Relaxed structures: Ti2N2ClBr

In Ti2N2ClBr, one Br atom in 4 was replaced by S or Te. All runs used one cell of 24 atoms, in which the atoms and the lattice relaxed.

S substituting for Br in Ti2N2ClBr (Pmm2), 1 in 4, spin-polarized, relaxed in PBE+D3(BJ):
{"group": "Fmm2", "cell": {"a": 7.879, "b": 12.984, "c": 16.097}, "sites": [["Br", "4a", 0, 0, 0.6715], ["Br", "8c", 0, 0.2463, 0.172], ["Cl", "16e", 0.2491, 0.1254, 0.3369], ["N", "4a", 0, 0, 0.474], ["N", "4a", 0, 0, 0.9718], ["N", "8c", 0, 0.2496, 0.4751], ["N", "16e", 0.2492, 0.1242, 0.5226], ["S", "4a", 0, 0, 0.1617], ["Ti", "8b", 0.25, 0.25, 0.4517], ["Ti", "8c", 0, 0.1188, 0.0468], ["Ti", "8c", 0, 0.1268, 0.5455], ["Ti", "8d", 0.2468, 0, 0.4502]]}

Te substituting for Br in Ti2N2ClBr (Pmm2), 1 in 4, spin-polarized, relaxed in PBE+D3(BJ):
{"group": "Fmm2", "cell": {"a": 7.908, "b": 13.032, "c": 16.4}, "sites": [["Br", "4a", 0, 0, 0.6661], ["Br", "8c", 0, 0.2459, 0.1683], ["Cl", "16e", 0.2447, 0.1256, 0.8395], ["N", "4a", 0, 0, 0.4723], ["N", "4a", 0, 0, 0.9735], ["N", "8c", 0, 0.2495, 0.4739], ["N", "16e", 0.249, 0.1243, 0.5217], ["Te", "4a", 0, 0, 0.1815], ["Ti", "8b", 0.25, 0.25, 0.4521], ["Ti", "8c", 0, 0.1224, 0.0429], ["Ti", "8c", 0, 0.1256, 0.5426], ["Ti", "8d", 0.2485, 0, 0.4513]]}
